Relaxed structures: As2Se3

In As2Se3, one As atom in 16 (site 1 of 2) was replaced by Co, Ga or Hg. All runs used one cell of 40 atoms, in which the atoms and the lattice relaxed.

Co substituting for As (site 1 of 2) in As2Se3 (P21/c), 1 in 16, relaxed in r2SCAN+D3(BJ):
40
Lattice="8.5313 0.105 -0.0109 -0.1317 -9.9524 0.0903 -0.0772 0.1153 -12.0706" pbc="T T T"
As 3.635 -6.636 -11.831
As 7.839 -6.535 -11.849
Se -0.035 -8.698 -10.809
Se 4.276 -8.708 -10.803
Se 5.869 -2.077 -10.796
Se 1.865 -1.958 -10.593
Se 2.116 -5.813 -10.12
Se 6.316 -5.757 -10.125
As 1.51 -7.922 -9.123
As 5.81 -7.888 -9.12
As 4.595 -2.98 -8.962
As 0.357 -2.933 -8.863
Se 4.019 -0.844 -7.977
Se 8.318 -0.718 -7.872
Se 0.108 -6.894 -7.415
Se 4.368 -6.873 -7.432
Se 6.259 -3.669 -7.306
Se 1.878 -3.719 -7.174
As 2.564 -1.641 -6.203
As 6.786 -1.626 -6.188
As 1.518 -8.073 -5.796
As 5.761 -8.063 -5.821
Se 6.354 -5.995 -4.773
Se 2.116 -6.018 -4.734
Se 4.025 -2.82 -4.623
Se 8.125 -2.851 -4.534
Se 0.018 -8.957 -4.091
Se 4.261 -8.931 -4.118
As 3.695 -6.827 -3.092
As 7.91 -6.761 -3.093
As 2.612 -1.815 -2.911
As 6.748 -1.824 -2.794
Se 5.926 -3.842 -1.756
Se 2.585 -3.873 -1.536
Se 2.289 -7.879 -1.393
Se 6.546 -7.862 -1.4
Se 8.454 -1.123 -1.205
Se 4.066 -0.996 -1.203
Co 4.404 -2.998 -0.241
As 0.58 -3.245 -0.148

Co substituting for As (site 1 of 2) in As2Se3 (P21/c), 1 in 16, relaxed in rVV10:
40
Lattice="8.4855 0.1594 -0.0054 -0.1943 -9.9587 0.1014 -0.0845 0.1254 -12.3995" pbc="T T T"
As 3.676 -6.575 -12.114
As 7.848 -6.462 -12.131
Se -0.016 -8.761 -11.089
Se 4.275 -8.744 -11.084
Se 5.785 -2.125 -11.121
Se 1.799 -1.998 -10.918
Se 2.094 -5.764 -10.352
Se 6.274 -5.692 -10.352
As 1.569 -7.955 -9.343
As 5.844 -7.907 -9.338
As 4.446 -3.006 -9.21
As 0.231 -2.989 -9.119
Se 3.938 -0.777 -8.241
Se 8.197 -0.633 -8.138
Se 0.09 -6.911 -7.597
Se 4.328 -6.866 -7.611
Se 6.164 -3.683 -7.491
Se 1.803 -3.751 -7.365
As 2.432 -1.578 -6.411
As 6.629 -1.549 -6.387
As 1.566 -8.071 -5.908
As 5.781 -8.037 -5.933
Se 6.323 -5.881 -4.881
Se 2.086 -5.927 -4.844
Se 3.93 -2.757 -4.757
Se 8.048 -2.751 -4.668
Se 4.239 -8.923 -4.183
Se 0.028 -8.982 -4.144
As 3.725 -6.738 -3.152
As 7.915 -6.654 -3.135
As 2.434 -1.742 -3.01
As 6.59 -1.727 -2.892
Se 5.847 -3.841 -1.826
Se 2.494 -3.878 -1.62
Se 2.276 -7.837 -1.401
Se 6.49 -7.793 -1.408
Se 8.299 -0.997 -1.215
Se 3.923 -0.94 -1.219
Co 4.302 -3.002 -0.275
As 0.429 -3.273 -0.186

Co substituting for As (site 1 of 2) in As2Se3 (P21/c), 1 in 16, relaxed in r2SCAN+rVV10:
40
Lattice="8.5119 0.1028 -0.011 -0.1288 -9.9522 0.0892 -0.0771 0.1138 -12.0886" pbc="T T T"
As 3.632 -6.635 -11.85
As 7.826 -6.537 -11.868
Se -0.034 -8.702 -10.825
Se 4.267 -8.711 -10.82
Se 5.861 -2.083 -10.814
Se 1.868 -1.959 -10.613
Se 2.111 -5.809 -10.136
Se 6.304 -5.756 -10.139
As 1.511 -7.922 -9.136
As 5.801 -7.891 -9.132
As 4.583 -2.985 -8.975
As 0.355 -2.936 -8.88
Se 4.013 -0.842 -7.992
Se 8.303 -0.718 -7.888
Se 0.105 -6.892 -7.426
Se 4.356 -6.872 -7.443
Se 6.249 -3.673 -7.314
Se 1.876 -3.722 -7.186
As 2.556 -1.64 -6.213
As 6.773 -1.626 -6.198
As 1.519 -8.076 -5.806
As 5.752 -8.067 -5.831
Se 6.341 -5.995 -4.781
Se 2.113 -6.017 -4.743
Se 4.018 -2.824 -4.63
Se 8.115 -2.853 -4.541
Se 0.019 -8.961 -4.096
Se 4.252 -8.937 -4.122
As 3.692 -6.828 -3.096
As 7.897 -6.763 -3.096
As 2.604 -1.814 -2.918
As 6.728 -1.825 -2.801
Se 5.914 -3.849 -1.76
Se 2.575 -3.877 -1.542
Se 2.282 -7.882 -1.394
Se 6.528 -7.866 -1.403
Se 8.432 -1.119 -1.205
Se 4.06 -0.999 -1.203
Co 4.392 -3.003 -0.241
As 0.571 -3.245 -0.149

Ga substituting for As (site 1 of 2) in As2Se3 (P21/c), 1 in 16, relaxed in r2SCAN+D3(BJ):
40
Lattice="8.5849 0.0096 -0.0613 -0.0118 -10.0761 0.1045 -0.0011 0.1346 -12.1784" pbc="T T T"
As 3.744 -6.763 -11.969
As 8.005 -6.688 -12.005
Se 0.057 -8.765 -10.925
Se 4.361 -8.832 -10.932
Se 6.034 -2.107 -10.651
Se 1.878 -1.848 -10.541
Se 6.475 -5.895 -10.28
Se 2.249 -5.908 -10.235
As 5.92 -8.01 -9.269
As 1.604 -8.008 -9.229
As 4.647 -3.055 -8.938
As 0.413 -2.929 -8.896
Se 4.12 -0.922 -7.919
Se 8.415 -0.828 -7.934
Se 4.497 -6.995 -7.567
Se 0.204 -6.99 -7.51
Se 6.312 -3.79 -7.323
Se 1.941 -3.779 -7.233
As 2.645 -1.746 -6.175
As 6.921 -1.744 -6.242
As 1.586 -8.192 -5.875
As 5.849 -8.224 -5.942
Se 6.49 -6.185 -4.88
Se 2.216 -6.141 -4.823
Se 8.366 -2.987 -4.702
Se 4.096 -2.99 -4.635
Se 0.08 -9.07 -4.165
Se 4.349 -9.056 -4.232
As 3.767 -6.962 -3.159
As 8.039 -6.97 -3.197
As 2.729 -2.005 -2.873
As 7.008 -2.04 -2.935
Se 6.343 -4.117 -1.941
Se 6.667 -8.035 -1.482
Se 2.307 -7.939 -1.463
Se 2.709 -3.983 -1.378
Se 4.196 -0.804 -1.44
Se 0.04 -1.27 -1.216
Ga 4.892 -2.853 -0.487
As 0.682 -3.224 -0.043

Ga substituting for As (site 1 of 2) in As2Se3 (P21/c), 1 in 16, relaxed in rVV10:
40
Lattice="8.5359 -0.0044 -0.0587 0.0047 -10.0573 0.0977 -0.0074 0.1228 -12.5051" pbc="T T T"
As 3.788 -6.749 -12.269
As 8.022 -6.673 -12.302
Se 4.347 -8.894 -11.213
Se 0.068 -8.811 -11.208
Se 6.038 -2.151 -10.959
Se 1.866 -1.88 -10.855
Se 2.253 -5.86 -10.479
Se 6.45 -5.863 -10.518
As 5.956 -8.056 -9.496
As 1.661 -8.036 -9.456
As 4.564 -3.098 -9.204
As 0.347 -2.98 -9.159
Se 4.105 -0.88 -8.19
Se 8.358 -0.805 -8.202
Se 4.467 -7.016 -7.753
Se 0.197 -6.996 -7.697
Se 6.258 -3.851 -7.517
Se 1.933 -3.828 -7.44
As 2.581 -1.706 -6.382
As 6.828 -1.72 -6.442
As 5.874 -8.254 -6.079
As 1.636 -8.208 -6.005
Se 6.467 -6.142 -5
Se 2.208 -6.08 -4.943
Se 8.35 -2.963 -4.859
Se 4.073 -2.969 -4.78
Se 4.328 -9.095 -4.314
Se 0.089 -9.111 -4.235
As 8.057 -6.943 -3.259
As 3.803 -6.922 -3.225
As 2.66 -1.966 -2.961
As 6.925 -2.003 -3.05
Se 6.346 -4.17 -2.04
Se 6.623 -8.019 -1.495
Se 2.293 -7.928 -1.478
Se 2.635 -4.036 -1.489
Se 4.191 -0.785 -1.465
Se 0.017 -1.193 -1.255
Ga 4.869 -2.901 -0.514
As 0.594 -3.235 -0.074

Ga substituting for As (site 1 of 2) in As2Se3 (P21/c), 1 in 16, relaxed in r2SCAN+rVV10:
40
Lattice="8.5608 0.0072 -0.0594 -0.0089 -10.0701 0.1014 -0.0039 0.1306 -12.195" pbc="T T T"
As 3.739 -6.76 -11.988
As 7.989 -6.687 -12.023
Se 0.06 -8.765 -10.943
Se 4.35 -8.832 -10.949
Se 6.021 -2.11 -10.668
Se 1.873 -1.851 -10.56
Se 2.244 -5.901 -10.25
Se 6.46 -5.891 -10.292
As 5.91 -8.01 -9.281
As 1.606 -8.006 -9.242
As 4.629 -3.057 -8.952
As 0.407 -2.933 -8.91
Se 4.109 -0.918 -7.934
Se 8.391 -0.828 -7.948
Se 4.483 -6.993 -7.576
Se 0.202 -6.987 -7.521
Se 6.293 -3.793 -7.331
Se 1.936 -3.781 -7.242
As 6.897 -1.743 -6.251
As 2.633 -1.742 -6.185
As 5.84 -8.226 -5.952
As 1.589 -8.193 -5.885
Se 6.476 -6.184 -4.888
Se 2.215 -6.139 -4.833
Se 8.344 -2.988 -4.708
Se 4.085 -2.99 -4.64
Se 0.083 -9.072 -4.169
Se 4.342 -9.061 -4.235
As 3.765 -6.961 -3.162
As 8.024 -6.968 -3.2
As 2.712 -2.003 -2.878
As 6.978 -2.04 -2.941
Se 6.323 -4.125 -1.948
Se 6.648 -8.035 -1.482
Se 2.301 -7.939 -1.464
Se 2.689 -3.988 -1.388
Se 4.18 -0.808 -1.435
Se 0.03 -1.265 -1.216
Ga 4.875 -2.86 -0.486
As 0.667 -3.224 -0.043

Hg substituting for As (site 1 of 2) in As2Se3 (P21/c), 1 in 16, relaxed in r2SCAN+D3(BJ):
40
Lattice="8.6488 0.1154 -0.0106 -0.1438 -9.895 0.0554 -0.0782 0.0686 -12.237" pbc="T T T"
As 7.915 -6.53 -12.1
As 3.676 -6.58 -12.049
Se -0.044 -8.692 -11.045
Se 4.331 -8.661 -11.033
Se 1.748 -1.976 -10.725
Se 2.105 -5.808 -10.353
Se 6.409 -5.706 -10.371
Se 6.176 -1.508 -10.284
As 1.515 -7.924 -9.355
As 5.872 -7.828 -9.351
As 0.375 -2.963 -8.969
As 4.673 -2.758 -8.888
Se 8.49 -0.754 -7.91
Se 3.999 -0.738 -7.787
Se 0.132 -6.926 -7.602
Se 4.448 -6.842 -7.625
Se 1.981 -3.742 -7.323
Se 6.233 -3.648 -7.265
As 2.483 -1.712 -6.16
As 6.967 -1.635 -6.224
As 1.514 -8.116 -5.956
As 5.808 -8.082 -6.003
Se 2.145 -6.065 -4.892
Se 6.454 -6.037 -4.926
Se 8.355 -2.92 -4.685
Se 3.927 -2.858 -4.554
Se 4.344 -8.934 -4.267
Se 0.015 -8.996 -4.242
As 3.773 -6.814 -3.272
As 8.008 -6.787 -3.233
As 6.901 -1.998 -2.986
As 2.44 -1.923 -2.85
Se 6.171 -4.106 -2.102
Se 2.116 -4.056 -1.714
Se 2.365 -7.783 -1.495
Se 6.634 -7.829 -1.498
Se 3.78 -0.826 -1.279
Se 8.376 -1.18 -1.222
As 0.489 -3.289 -0.109
Hg 5.436 -2.688 -0.137

Hg substituting for As (site 1 of 2) in As2Se3 (P21/c), 1 in 16, relaxed in rVV10:
40
Lattice="8.5704 0.1674 -0.0136 -0.2018 -9.9104 0.0676 -0.0735 0.0812 -12.5861" pbc="T T T"
As 7.884 -6.46 -12.411
As 3.708 -6.507 -12.341
Se -0.03 -8.752 -11.346
Se 4.295 -8.693 -11.347
Se 1.703 -1.971 -11.007
Se 6.08 -1.591 -10.665
Se 2.074 -5.741 -10.597
Se 6.323 -5.635 -10.627
As 1.565 -7.946 -9.596
As 5.877 -7.844 -9.6
As 0.255 -2.993 -9.225
As 4.532 -2.819 -9.177
Se 8.312 -0.657 -8.176
Se 3.944 -0.701 -8.077
Se 0.099 -6.942 -7.801
Se 4.379 -6.846 -7.832
Se 1.904 -3.777 -7.516
Se 6.141 -3.695 -7.486
As 2.39 -1.665 -6.37
As 6.765 -1.584 -6.432
As 1.545 -8.115 -6.085
As 5.794 -8.09 -6.15
Se 6.381 -5.96 -5.059
Se 2.109 -5.976 -5.021
Se 8.23 -2.843 -4.832
Se 3.877 -2.815 -4.698
Se 4.296 -8.945 -4.353
Se 0.012 -9.046 -4.325
As 3.807 -6.727 -3.367
As 7.972 -6.71 -3.298
As 6.736 -1.929 -3.063
As 2.284 -1.874 -2.964
Se 6.166 -4.132 -2.161
Se 2.235 -4.028 -1.667
Se 6.543 -7.784 -1.517
Se 2.32 -7.689 -1.52
Se 3.618 -0.65 -1.364
Se 8.263 -1.069 -1.257
Hg 5.098 -2.737 -0.198
As 0.418 -3.297 -0.114

Hg substituting for As (site 1 of 2) in As2Se3 (P21/c), 1 in 16, relaxed in r2SCAN+rVV10:
40
Lattice="8.6219 0.1109 -0.0093 -0.1383 -9.8941 0.0549 -0.0799 0.0679 -12.2546" pbc="T T T"
As 3.671 -6.58 -12.069
As 7.897 -6.532 -12.118
Se -0.042 -8.693 -11.062
Se 4.32 -8.665 -11.05
Se 1.749 -1.975 -10.739
Se 2.102 -5.803 -10.368
Se 6.392 -5.704 -10.384
Se 6.159 -1.517 -10.301
As 1.518 -7.923 -9.367
As 5.861 -7.831 -9.363
As 0.369 -2.962 -8.984
As 4.652 -2.765 -8.903
Se 8.467 -0.753 -7.92
Se 3.982 -0.739 -7.804
Se 0.131 -6.923 -7.613
Se 4.433 -6.842 -7.636
Se 1.971 -3.747 -7.331
Se 6.213 -3.653 -7.274
As 2.47 -1.713 -6.168
As 6.939 -1.636 -6.232
As 1.517 -8.116 -5.966
As 5.796 -8.086 -6.013
Se 2.143 -6.062 -4.899
Se 6.437 -6.038 -4.933
Se 8.329 -2.923 -4.689
Se 3.92 -2.863 -4.562
Se 4.332 -8.941 -4.274
Se 0.018 -9 -4.249
As 3.77 -6.816 -3.276
As 7.991 -6.791 -3.236
As 6.873 -2 -2.986
As 2.433 -1.924 -2.855
Se 6.156 -4.116 -2.101
Se 2.114 -4.058 -1.715
Se 2.357 -7.787 -1.497
Se 6.613 -7.834 -1.499
Se 3.777 -0.827 -1.281
Se 8.349 -1.18 -1.219
As 0.486 -3.288 -0.108
Hg 5.414 -2.7 -0.135
